Mn4Fe2GaGe (Pmmm)

This crystal was derived from Mn2FeGa (P4/mmm) by making a 1 + 1 superlattice of Ga and Al (100) planes ({110} on the underlying tetragonal axes), then replacing Al by Ge.

How was it computed?
PBEsol: plane-wave DFT (our DFT code), gave the structure
PET-OMat-S: machine-learned potential, relaxed for itself
r2SCAN: meta-GGA DFT (GPAW), at the PBEsol geometry

Computing times, on virtual CPUs of a shared AMD EPYC server
Method | k-points | One run
PBEsol (our DFT code) | 12×10×5 | 1.9 min on 1 CPU
r2SCAN (GPAW) | 12×10×5 | not given
PET-OMat-S | n/a | under 1 s on 1 CPU
PBEsol+DMFT (w2dynamics) | 10×10×6 | not given
One run is the wall time to compute the 8-atom cell from scratch, at fixed geometry with those k-points, plus any analysis of its bands, orbitals and charges, which differs between methods. DMFT's k-points and times are for primitive cells, which can have fewer atoms, and one run covers its bands and all the iterations of its loop.

The formation energy's elemental references include antiferromagnetic fcc Mn. Bulk Mn4Fe2GaGe was computed with parallel spins. At its relaxed geometry under PBEsol, the lower of two antiparallel starts ends about 25 meV per magnetic atom higher, and no other order was tried.

Where are the atoms?
{"space_group": "Pmmm (No. 47)", "abc_angstrom": [3.361, 3.717, 7.435], "angles": [90, 90, 90], "sites": [["Mn", "2t", 0.5, 0.5, 0.2524], ["Mn", "1d", 0.5, 0, 0.5], ["Mn", "1b", 0.5, 0, 0], ["Fe", "2q", 0, 0, 0.2499], ["Ge", "1g", 0, 0.5, 0.5], ["Ga", "1e", 0, 0.5, 0]]}

What is known of its stability?
At 0 K, PBEsol finds no imaginary vibration at the zone centre.

What does the calculation predict?
Property | PBEsol | PET-OMat-S | r2SCAN
Formation energy (eV/atom) | −0.080 | −0.101 | n/a
Spin moment per atom (μB) | 1.42 | n/a | 1.83
Volume per atom (Å³) | 11.61 | 12.09 | n/a
Bulk modulus (GPa) | 199 | 146 | n/a

It has no band gap in PBEsol, and the states at the Fermi level are mainly Mn d and Fe d. r2SCAN-L in the program VASP has no result, as it failed a test of convergence. The hybrid HSE06 in our DFT code has no result, as it relaxes the parent to another structure. Dynamical mean-field theory (PBEsol+DMFT in w2dynamics; U = 6.6 eV and J = 0.82 eV on Fe d; U = 6 eV and J = 0.76 eV on Mn d) describes the paramagnet at 600 K. Such results depend on U and J. The paramagnet is a bad metal, in which d electrons of Mn and Fe scatter too strongly to form quasiparticles, so it has no mass enhancement. It has unscreened d moments of up to 2.1 μB.